Relaxed structures: Al2InGa3N3P3

In Al2InGa3N3P3, every P atom was replaced by As or Sb. Each began in the structure of Al2InGa3N3P3, and the atoms and the lattice relaxed within its symmetry.

Al2InGa3N3As3 (P31m), relaxed in PBEsol (VASP):
{"group": "P31m", "cell": {"a": 6.217, "c": 6.073}, "sites": [["Al", "2b", "1/3", "2/3", 0.5569], ["As", "1a", 0, 0, 0.0902], ["As", "2b", "1/3", "2/3", 0.1464], ["Ga", "3c", 0, 0.6472, 0.9454], ["In", "1a", 0, 0, 0.536], ["N", "3c", 0, 0.6131, 0.627]]}

Al2InGa3N3As3 (P31m), relaxed in LDA (CP2K):
{"group": "P31m", "cell": {"a": 6.175, "c": 6.034}, "sites": [["Al", "2b", "1/3", "2/3", 0.5561], ["As", "1a", 0, 0, 0.0899], ["As", "2b", "1/3", "2/3", 0.1464], ["Ga", "3c", 0, 0.6473, 0.946], ["In", "1a", 0, 0, 0.5366], ["N", "3c", 0, 0.6118, 0.6268]]}

Al2InGa3N3Sb3 (P31m), unstable to distortion according to a learned potential, relaxed in PBEsol (VASP):
{"group": "P31m", "cell": {"a": 6.342, "c": 6.759}, "sites": [["Al", "2b", "1/3", "2/3", 0.5771], ["Ga", "3c", 0, 0.6328, 0.9025], ["In", "1a", 0, 0, 0.5651], ["N", "3c", 0, 0.5256, 0.6419], ["Sb", "1a", 0, 0, 0.0791], ["Sb", "2b", "1/3", "2/3", 0.1593]]}

Al2InGa3N3Sb3 (P31m), unstable to distortion according to a learned potential, relaxed in LDA (CP2K):
{"group": "P31m", "cell": {"a": 6.306, "c": 6.688}, "sites": [["Al", "2b", "1/3", "2/3", 0.5764], ["Ga", "3c", 0, 0.6341, 0.9039], ["In", "1a", 0, 0, 0.5659], ["N", "3c", 0, 0.527, 0.6409], ["Sb", "1a", 0, 0, 0.0801], ["Sb", "2b", "1/3", "2/3", 0.1584]]}

Al2InGa3N3As3 (P31m), held on the lattice of Al2InGa3N3P3, relaxed in r2SCAN (VASP):
{"group": "P31m", "cell": {"a": 6.123, "c": 5.874}, "sites": [["Al", "2b", "1/3", "2/3", 0.5547], ["As", "1a", 0, 0, 0.0918], ["As", "2b", "1/3", "2/3", 0.1468], ["Ga", "3c", 0, 0.6491, 0.9509], ["In", "1a", 0, 0, 0.5343], ["N", "3c", 0, 0.6225, 0.6227]]}

Al2InGa3N3As3 (P31m), held on the lattice of Al2InGa3N3P3, relaxed in PBEsol (VASP):
{"group": "P31m", "cell": {"a": 6.105, "c": 5.881}, "sites": [["Al", "2b", "1/3", "2/3", 0.5568], ["As", "1a", 0, 0, 0.0955], ["As", "2b", "1/3", "2/3", 0.1479], ["Ga", "3c", 0, 0.649, 0.947], ["In", "1a", 0, 0, 0.5386], ["N", "3c", 0, 0.6203, 0.6218]]}

Al2InGa3N3As3 (P31m), held on the lattice of Al2InGa3N3P3, relaxed in LDA (CP2K):
{"group": "P31m", "cell": {"a": 6.066, "c": 5.851}, "sites": [["Al", "2b", "1/3", "2/3", 0.5559], ["As", "1a", 0, 0, 0.0946], ["As", "2b", "1/3", "2/3", 0.148], ["Ga", "3c", 0, 0.6488, 0.9478], ["In", "1a", 0, 0, 0.5386], ["N", "3c", 0, 0.6186, 0.6218]]}
